Relaxed structures: CdHgS2

In CdHgS2, one Hg atom in 7 was replaced by Li or Ga. All runs used one cell of 28 atoms, in which the atoms and the lattice relaxed.

Li substituting for Hg in CdHgS2 (R3m), 1 in 7, relaxed in PBE:
{"group": "R3", "cell": {"a": 11.058, "c": 20.542}, "sites": [["Cd", "3a", 0, 0, 0.8576], ["Cd", "9b", 0.0475, 0.2378, 0.5225], ["Cd", "9b", 0.1472, 0.7128, 0.858], ["Hg", "9b", 0.0499, 0.2459, 0.0244], ["Hg", "9b", 0.1447, 0.723, 0.3579], ["Li", "3a", 0, 0, 0.3537], ["S", "3a", 0, 0, 0.2357], ["S", "3a", 0, 0, 0.7322], ["S", "9b", 0.0446, 0.2255, 0.3986], ["S", "9b", 0.0479, 0.2387, 0.898], ["S", "9b", 0.1424, 0.7142, 0.2317], ["S", "9b", 0.1439, 0.7155, 0.7325]]}

Ga substituting for Hg in CdHgS2 (R3m), 1 in 7, relaxed in PBE:
{"group": "R3", "cell": {"a": 11.149, "c": 20.491}, "sites": [["Cd", "3a", 0, 0, 0.8571], ["Cd", "9b", 0.0473, 0.2331, 0.5224], ["Cd", "9b", 0.1445, 0.7164, 0.8603], ["Ga", "3a", 0, 0, 0.3583], ["Hg", "9b", 0.0525, 0.2393, 0.0225], ["Hg", "9b", 0.1388, 0.7107, 0.3579], ["S", "3a", 0, 0, 0.243], ["S", "3a", 0, 0, 0.7319], ["S", "9b", 0.0428, 0.2378, 0.8959], ["S", "9b", 0.0436, 0.217, 0.3949], ["S", "9b", 0.1424, 0.7154, 0.2309], ["S", "9b", 0.1483, 0.7181, 0.7351]]}
